Relaxed structures: HgSnSe

Biaxial strain was applied to HgSnSe in the (001) plane. Positive strain is tensile. Indices refer to the conventional cell of the ordered crystal (Cmme). The atoms and the rest of the lattice relaxed, so that the only stress is the imposed one.

HgSnSe (Cmme), relaxed in r2SCAN+rVV10 (our DFT code):
{"group": "Cmme", "cell": {"a": 5.912, "b": 6.007, "c": 8.952}, "sites": [["Hg", "4c", 0, 0, 0], ["Se", "4g", 0, 0.25, 0.6446], ["Sn", "4g", 0, 0.25, 0.336]]}

HgSnSe (Cmme), relaxed in rVV10 (our DFT code):
{"group": "Cmme", "cell": {"a": 6.086, "b": 6.166, "c": 9.132}, "sites": [["Hg", "4c", 0, 0, 0], ["Se", "4g", 0, 0.25, 0.6491], ["Sn", "4g", 0, 0.25, 0.3399]]}

HgSnSe (Cmme), relaxed in SCAN+rVV10 (VASP):
{"group": "Cmme", "cell": {"a": 5.929, "b": 6.021, "c": 8.988}, "sites": [["Hg", "4c", 0, 0, 0], ["Se", "4g", 0, 0.25, 0.6426], ["Sn", "4g", 0, 0.25, 0.3361]]}

HgSnSe (Cmme), relaxed in LDA (CP2K):
{"group": "Cmme", "cell": {"a": 5.809, "b": 5.932, "c": 8.644}, "sites": [["Hg", "4c", 0, 0, 0], ["Se", "4g", 0, 0.25, 0.6529], ["Sn", "4g", 0, 0.25, 0.3326]]}

HgSnSe (Cmme), -2% biaxial strain in the (001) plane, relaxed in r2SCAN+rVV10 (our DFT code):
{"group": "Cmme", "cell": {"a": 5.793, "b": 5.886, "c": 9.008}, "sites": [["Hg", "4c", 0, 0, 0], ["Se", "4g", 0, 0.25, 0.6409], ["Sn", "4g", 0, 0.25, 0.3325]]}

HgSnSe (Cmme), -2% biaxial strain in the (001) plane, relaxed in rVV10 (our DFT code):
{"group": "Cmme", "cell": {"a": 5.964, "b": 6.043, "c": 9.192}, "sites": [["Hg", "4c", 0, 0, 0], ["Se", "4g", 0, 0.25, 0.647], ["Sn", "4g", 0, 0.25, 0.3378]]}

HgSnSe (Cmme), -2% biaxial strain in the (001) plane, relaxed in LDA (CP2K):
{"group": "Cmme", "cell": {"a": 5.694, "b": 5.813, "c": 8.715}, "sites": [["Hg", "4c", 0, 0, 0], ["Se", "4g", 0, 0.25, 0.6502], ["Sn", "4g", 0, 0.25, 0.3305]]}

HgSnSe (Cmme), -1% biaxial strain in the (001) plane, relaxed in r2SCAN+rVV10 (our DFT code):
{"group": "Cmme", "cell": {"a": 5.852, "b": 5.947, "c": 8.979}, "sites": [["Hg", "4c", 0, 0, 0], ["Se", "4g", 0, 0.25, 0.6431], ["Sn", "4g", 0, 0.25, 0.3345]]}

HgSnSe (Cmme), -1% biaxial strain in the (001) plane, relaxed in rVV10 (our DFT code):
{"group": "Cmme", "cell": {"a": 6.025, "b": 6.104, "c": 9.161}, "sites": [["Hg", "4c", 0, 0, 0], ["Se", "4g", 0, 0.25, 0.6482], ["Sn", "4g", 0, 0.25, 0.339]]}

HgSnSe (Cmme), -1% biaxial strain in the (001) plane, relaxed in LDA (CP2K):
{"group": "Cmme", "cell": {"a": 5.752, "b": 5.872, "c": 8.678}, "sites": [["Hg", "4c", 0, 0, 0], ["Se", "4g", 0, 0.25, 0.6515], ["Sn", "4g", 0, 0.25, 0.3316]]}

HgSnSe (Cmme), +1% biaxial strain in the (001) plane, relaxed in r2SCAN+rVV10 (our DFT code):
{"group": "Cmme", "cell": {"a": 5.97, "b": 6.067, "c": 8.93}, "sites": [["Hg", "4c", 0, 0, 0], ["Se", "4g", 0, 0.25, 0.6458], ["Sn", "4g", 0, 0.25, 0.3371]]}

HgSnSe (Cmme), +1% biaxial strain in the (001) plane, relaxed in rVV10 (our DFT code):
{"group": "Cmme", "cell": {"a": 6.147, "b": 6.228, "c": 9.106}, "sites": [["Hg", "4c", 0, 0, 0], ["Se", "4g", 0, 0.25, 0.6497], ["Sn", "4g", 0, 0.25, 0.3406]]}

HgSnSe (Cmme), +1% biaxial strain in the (001) plane, relaxed in LDA (CP2K):
{"group": "Cmme", "cell": {"a": 5.868, "b": 5.991, "c": 8.616}, "sites": [["Hg", "4c", 0, 0, 0], ["Se", "4g", 0, 0.25, 0.6539], ["Sn", "4g", 0, 0.25, 0.3333]]}

HgSnSe (Cmme), +2% biaxial strain in the (001) plane, relaxed in r2SCAN+rVV10 (our DFT code):
{"group": "Cmme", "cell": {"a": 6.029, "b": 6.127, "c": 8.903}, "sites": [["Hg", "4c", 0, 0, 0], ["Se", "4g", 0, 0.25, 0.6465], ["Sn", "4g", 0, 0.25, 0.3381]]}

HgSnSe (Cmme), +2% biaxial strain in the (001) plane, relaxed in rVV10 (our DFT code):
{"group": "Cmme", "cell": {"a": 6.208, "b": 6.289, "c": 9.079}, "sites": [["Hg", "4c", 0, 0, 0], ["Se", "4g", 0, 0.25, 0.6501], ["Sn", "4g", 0, 0.25, 0.3415]]}

HgSnSe (Cmme), +2% biaxial strain in the (001) plane, relaxed in rev-vdW-DF2 (VASP):
{"group": "Cmme", "cell": {"a": 6.109, "b": 6.198, "c": 8.939}, "sites": [["Hg", "4c", 0, 0, 0], ["Se", "4g", 0, 0.25, 0.6506], ["Sn", "4g", 0, 0.25, 0.3395]]}

HgSnSe (Cmme), +2% biaxial strain in the (001) plane, relaxed in SCAN+rVV10 (VASP):
{"group": "Cmme", "cell": {"a": 6.048, "b": 6.14, "c": 8.941}, "sites": [["Hg", "4c", 0, 0, 0], ["Se", "4g", 0, 0.25, 0.6436], ["Sn", "4g", 0, 0.25, 0.3372]]}

HgSnSe (Cmme), +2% biaxial strain in the (001) plane, relaxed in LDA (CP2K):
{"group": "Cmme", "cell": {"a": 5.926, "b": 6.05, "c": 8.586}, "sites": [["Hg", "4c", 0, 0, 0], ["Se", "4g", 0, 0.25, 0.6548], ["Sn", "4g", 0, 0.25, 0.3336]]}

HgSnSe (Cmme), +2% biaxial strain in the (001) plane, other dimensions held, relaxed in r2SCAN+rVV10 (our DFT code):
{"group": "Cmme", "cell": {"a": 6.029, "b": 6.127, "c": 8.953}, "sites": [["Hg", "4c", 0, 0, 0], ["Se", "4g", 0, 0.25, 0.6457], ["Sn", "4g", 0, 0.25, 0.3389]]}

HgSnSe (Cmme), +2% biaxial strain in the (001) plane, other dimensions held, relaxed in rVV10 (our DFT code):
{"group": "Cmme", "cell": {"a": 6.208, "b": 6.289, "c": 9.132}, "sites": [["Hg", "4c", 0, 0, 0], ["Se", "4g", 0, 0.25, 0.6494], ["Sn", "4g", 0, 0.25, 0.3424]]}

HgSnSe (Cmme), +2% biaxial strain in the (001) plane, other dimensions held, relaxed in LDA (CP2K):
{"group": "Cmme", "cell": {"a": 5.926, "b": 6.05, "c": 8.644}, "sites": [["Hg", "4c", 0, 0, 0], ["Se", "4g", 0, 0.25, 0.6537], ["Sn", "4g", 0, 0.25, 0.3347]]}
